Relaxed structures: BaNCTeCl

Biaxial strain was applied to BaNCTeCl in the (100) plane. Positive strain is tensile. The atoms and the rest of the lattice relaxed, so that the only stress is the imposed one.

BaNCTeCl (P21/m), -2.4% biaxial strain in the (100) plane, relaxed in PBE (VASP):
{"group": "P2_1/m", "cell": {"a": 6.151, "b": 4.545, "c": 10.01, "beta": 99.26}, "sites": [["Ba", "2e", 0.2072, 0.25, 0.3303], ["C", "2e", 0.4286, 0.25, 0.8175], ["Cl", "2e", 0.2487, 0.75, 0.5476], ["N", "2e", 0.4105, 0.75, 0.2332], ["Te", "2e", 0.1519, 0.25, 0.9029]]}

BaNCTeCl (P21/m), -1.2% biaxial strain in the (100) plane, relaxed in PBE (VASP):
{"group": "P2_1/m", "cell": {"a": 6.097, "b": 4.601, "c": 10.133, "beta": 99.54}, "sites": [["Ba", "2e", 0.2083, 0.25, 0.3315], ["C", "2e", 0.4285, 0.25, 0.8154], ["Cl", "2e", 0.2487, 0.75, 0.5457], ["N", "2e", 0.4109, 0.75, 0.2361], ["Te", "2e", 0.1514, 0.25, 0.901]]}

BaNCTeCl (P21/m), +1.2% biaxial strain in the (100) plane, relaxed in PBE (VASP):
{"group": "P2_1/m", "cell": {"a": 6.003, "b": 4.713, "c": 10.379, "beta": 99.99}, "sites": [["Ba", "2e", 0.2102, 0.25, 0.3342], ["C", "2e", 0.428, 0.25, 0.8107], ["Cl", "2e", 0.2481, 0.75, 0.5422], ["N", "2e", 0.4119, 0.75, 0.2419], ["Te", "2e", 0.1499, 0.25, 0.8962]]}

BaNCTeCl (P21/m), +2.4% biaxial strain in the (100) plane, relaxed in PBE (VASP):
{"group": "P2_1/m", "cell": {"a": 5.963, "b": 4.768, "c": 10.502, "beta": 100.17}, "sites": [["Ba", "2e", 0.2109, 0.25, 0.3355], ["C", "2e", 0.4276, 0.25, 0.8081], ["Cl", "2e", 0.2476, 0.75, 0.5407], ["N", "2e", 0.4127, 0.75, 0.2448], ["Te", "2e", 0.1489, 0.25, 0.8935]]}

BaNCTeCl (P21/m), +2.4% biaxial strain in the (100) plane, other dimensions held, relaxed in PBE (VASP):
{"group": "P2_1/m", "cell": {"a": 6.052, "b": 4.768, "c": 10.502, "beta": 100.02}, "sites": [["Ba", "2e", 0.2127, 0.25, 0.3367], ["C", "2e", 0.4249, 0.25, 0.8066], ["Cl", "2e", 0.2473, 0.75, 0.5404], ["N", "2e", 0.4145, 0.75, 0.2438], ["Te", "2e", 0.1465, 0.25, 0.889]]}
